Crystal record: LaScBr4Cl2 (Pm)

This crystal was modelled from LaCl3 (P63/m) by replacing 66.7% of the Cl by Br in an ordered pattern, then replacing 50% of the La by Sc in an ordered pattern.

Our DFT code relaxed the cell in PBEsol, with our DFT code's soft PAW datasets, plane waves to 420 eV, Gaussian smearing of 0.02 eV. That geometry also served for the hybrid HSE06 (Quantum ESPRESSO). A copy was also relaxed with r2SCAN+D3(BJ) (our DFT code).

Computing times, on virtual CPUs of a shared Intel Xeon (Granite Rapids) server
Method | k-points | One run
PBEsol (our DFT code) | 4×4×6 | 85 s on 1 CPU
r2SCAN+D3(BJ) (our DFT code) | 4×4×6 | 84 s on 1 CPU
HSE06 (Quantum ESPRESSO) | 2×2×3 | not given
One run is the wall time to compute the 8-atom cell from scratch, at fixed geometry with those k-points, plus any analysis of its bands, orbitals and charges, which differs between methods.

The cell's proportions changed by 33% as it relaxed. The formation energy's elemental references include the Br2 molecule.

The crystal is monoclinic (Pm). Its primitive cell in extended XYZ format, in Å:
8
Lattice="7.9231 0.2884 0 -3.7383 7.607 0 0 0 3.7933" pbc="T T T"
Cl 1.97 5.513 2.845
Cl -0.729 3.008 2.845
Br 4.802 4.726 0.948
Br 2.306 2.523 0.948
Br -1.275 6.822 2.845
Br 5.318 1.171 0.948
Sc 4.338 2.82 2.845
La 0.01 4.999 0.948

At 0 K, PBEsol finds no imaginary vibration at the zone centre.

Property | PBEsol | HSE06 | r2SCAN+D3(BJ)
Band gap (eV) | 2.30 | 3.53 | 2.67
Formation energy (eV/atom) | −2.049 | n/a | n/a
Volume per atom (Å³) | 29.09 | n/a | 29.28
Mean static permittivity | 9.5 | n/a | 9.6
Bulk modulus (GPa) | 13 | n/a | n/a
Long-wavelength refractive index | 2.06 | n/a | 1.98

In PBEsol the gap is nearly direct; the valence edge is mainly Br p; the conduction edge is mainly Sc d. PBE in the program VASP has no result, as its relaxation didn't settle in 14 steps. The machine-learned potential PET-OMat-S has no result, as it relaxes the crystal to another structure.